Relaxed structures: Bi2Se

A uniaxial stress strained Bi2Se along [11-20]. Positive strain is tensile. The atoms and the rest of the lattice relaxed, so that the only stress is the imposed one.

Bi2Se (P-3m1), relaxed in PBE+D3 (CP2K):
{"group": "P-3m1", "cell": {"a": 4.261, "c": 23.945}, "sites": [["Bi", "2c", 0, 0, 0.1306], ["Bi", "2d", "1/3", "2/3", 0.0528], ["Bi", "2d", "1/3", "2/3", 0.294], ["Bi", "2d", "1/3", "2/3", 0.539], ["Se", "2c", 0, 0, 0.3631], ["Se", "2d", "1/3", "2/3", 0.7782]]}

Bi2Se (P-3m1), +1.2% uniaxial strain along [11-20], relaxed in PBE+D3(BJ) (VASP):
{"group": "C2/m", "cell": {"a": 7.199, "b": 4.225, "c": 23.972, "beta": 90.43}, "sites": [["Bi", "4i", 0.0014, 0, 0.8679], ["Bi", "4i", 0.1669, 0.5, 0.7056], ["Bi", "4i", 0.1669, 0.5, 0.948], ["Bi", "4i", 0.1671, 0.5, 0.4598], ["Se", "4i", 0.0003, 0, 0.636], ["Se", "4i", 0.1668, 0.5, 0.2217]]}

Bi2Se (P-3m1), +1.2% uniaxial strain along [11-20], relaxed in PBE+D3 (CP2K):
{"group": "C2/m", "cell": {"a": 7.352, "b": 4.312, "c": 23.837, "beta": 90.36}, "sites": [["Bi", "4i", 0.0022, 0, 0.8696], ["Bi", "4i", 0.1672, 0.5, 0.9472], ["Bi", "4i", 0.1676, 0.5, 0.7061], ["Bi", "4i", 0.1677, 0.5, 0.4611], ["Se", "4i", 0.0014, 0, 0.637], ["Se", "4i", 0.1662, 0.5, 0.2218]]}

Bi2Se (P-3m1), +2.4% uniaxial strain along [11-20], relaxed in PBE+D3(BJ) (VASP):
{"group": "C2/m", "cell": {"a": 7.161, "b": 4.275, "c": 23.886, "beta": 90.98}, "sites": [["Bi", "4i", 0.0028, 0, 0.8681], ["Bi", "4i", 0.1674, 0.5, 0.4599], ["Bi", "4i", 0.1677, 0.5, 0.9481], ["Bi", "4i", 0.1679, 0.5, 0.7057], ["Se", "4i", 0.0015, 0, 0.6361], ["Se", "4i", 0.1656, 0.5, 0.2216]]}

Bi2Se (P-3m1), +2.4% uniaxial strain along [11-20], relaxed in PBE+D3 (CP2K):
{"group": "C2/m", "cell": {"a": 7.326, "b": 4.364, "c": 23.716, "beta": 90.8}, "sites": [["Bi", "4i", 0.0036, 0, 0.8696], ["Bi", "4i", 0.1679, 0.5, 0.9471], ["Bi", "4i", 0.1685, 0.5, 0.7059], ["Bi", "4i", 0.169, 0.5, 0.4614], ["Se", "4i", 0.003, 0, 0.6369], ["Se", "4i", 0.1648, 0.5, 0.2219]]}

Bi2Se (P-3m1), +3.6% uniaxial strain along [11-20], relaxed in PBE+D3(BJ) (VASP):
{"group": "C2/m", "cell": {"a": 7.129, "b": 4.325, "c": 23.773, "beta": 91.59}, "sites": [["Bi", "4i", 0.0039, 0, 0.8681], ["Bi", "4i", 0.168, 0.5, 0.46], ["Bi", "4i", 0.1691, 0.5, 0.7057], ["Bi", "4i", 0.1692, 0.5, 0.9482], ["Se", "4i", 0.0029, 0, 0.6362], ["Se", "4i", 0.1636, 0.5, 0.2214]]}

Bi2Se (P-3m1), +3.6% uniaxial strain along [11-20], other dimensions held, relaxed in PBE+D3(BJ) (VASP):
{"group": "C2/m", "cell": {"a": 7.23, "b": 4.325, "c": 24.055, "beta": 90.0}, "sites": [["Bi", "4i", 0.0067, 0, 0.8684], ["Bi", "4i", 0.165, 0.5, 0.9473], ["Bi", "4i", 0.1689, 0.5, 0.7059], ["Bi", "4i", 0.1706, 0.5, 0.4607], ["Se", "4i", 0.0056, 0, 0.6372], ["Se", "4i", 0.1682, 0.5, 0.2222]]}

Bi2Se (P-3m1), +3.6% uniaxial strain along [11-20], other dimensions held, relaxed in PBE+D3 (CP2K):
{"group": "C2/m", "cell": {"a": 7.381, "b": 4.415, "c": 23.943, "beta": 90.0}, "sites": [["Bi", "4i", 0.0086, 0, 0.8699], ["Bi", "4i", 0.1648, 0.5, 0.9458], ["Bi", "4i", 0.1708, 0.5, 0.7061], ["Bi", "4i", 0.1731, 0.5, 0.4624], ["Se", "4i", 0.009, 0, 0.638], ["Se", "4i", 0.167, 0.5, 0.2227]]}
